MgPb3Zn2S6 (P3m1)

MgPb3Zn2S6 was modelled from MgCd3Zn2S6 (P3m1; itself made from ZnS by substitution) by replacing Cd by Pb.

Structure relaxed by PBE in the program GPAW. Also run on that structure: the hybrid HSE06 (VASP). Relaxed separately: the machine-learned potential PET-MAD-S 1.6.

Computing times, on virtual CPUs of a shared server
Method | k-points | One run
PBE (GPAW) | 10×10×2 | 4.5 min on 8 CPUs
GLLB-SC (GPAW) | 10×10×2 | 4.5 min on 2 CPUs
HSE06 (VASP) | 5×5×1 | not given
PET-MAD-S 1.6 | n/a | under 1 s on 1 CPU
One run is the wall time to compute the 12-atom cell from scratch, at fixed geometry with those k-points, plus any analysis of its bands, orbitals and charges, which differs between methods.

An atom moved by 0.8 Å as the cell relaxed, so its bonds may not be those that it was built with. A machine-learned potential finds that this structure, once disturbed, distorts and gains at least 74 meV per atom. Spin-orbit coupling is left out of the properties listed below, though the crystal holds Pb. The formation energy's elemental references include the S8 molecule.

Method | Band gap (eV) | Formation energy (eV/atom) | Volume per atom (Å³)
PBE | 0.31 | −0.658 | 27.18
HSE06 | 0.81 | n/a | n/a
PET-MAD-S 1.6 | n/a | −0.818 | 26.61

In PBE the gap is indirect; the valence edge is mainly S p; the conduction edge is mainly Pb p and S p. GLLB-SC in the program GPAW disagrees on the band gap, giving 1.44 eV.

At 0 K, PET-MAD-S 1.6 finds it unstable, with imaginary vibration at the zone centre (down to 28i cm⁻¹).

The crystal is trigonal (P3m1). Its primitive cell in POSCAR format:
MgPb3Zn2S6
1.0
3.4834 2.0112 0
-3.4834 2.0112 0
0 0 23.2803
Mg S Zn Pb
1 6 2 3
Direct
0 0 0.4662
0.3333 0.6667 0.972
0.6667 0.3333 0.4372
0.6667 0.3333 0.7741
0.3333 0.6667 0.3055
0 0 0.5765
0 0 0.1732
0.6667 0.3333 0.3317
0.3333 0.6667 0.2004
0.3333 0.6667 0.838
0.6667 0.3333 0.6395
0 0 0.0358